Relaxed structures: CdO

Biaxial strain was applied to a sheet of CdO in its plane. Positive strain is tensile. Only the atoms relaxed in the strained cells.

A sheet of CdO, -2.4% biaxial strain in its plane, relaxed in PBE (VASP):
4
Lattice="4.3715 0 0 0 4.3715 0 0 0 15.1753" pbc="T T F"
Cd 2.186 0 7.204
O 0 0 7.588
O 2.186 2.186 7.588
Cd 0 2.186 7.972

A sheet of CdO, -1.2% biaxial strain in its plane, relaxed in PBE (VASP):
4
Lattice="4.4253 0 0 0 4.4253 0 0 0 15.1753" pbc="T T F"
Cd 2.213 0 7.303
O 0 0 7.588
O 2.213 2.213 7.588
Cd 0 2.213 7.872

A sheet of CdO, +1.2% biaxial strain in its plane, relaxed in PBE (VASP):
4
Lattice="4.5328 0 0 0 4.5328 0 0 0 15.1753" pbc="T T F"
O 0 0 7.588
Cd 2.266 0 7.585
Cd 0 2.266 7.591
O 2.266 2.266 7.588

A sheet of CdO, +2.4% biaxial strain in its plane, relaxed in PBE (VASP):
4
Lattice="4.5865 0 0 0 4.5865 0 0 0 15.1753" pbc="T T F"
O 0 0 7.588
Cd 2.293 0 7.587
Cd 0 2.293 7.588
O 2.293 2.293 7.588
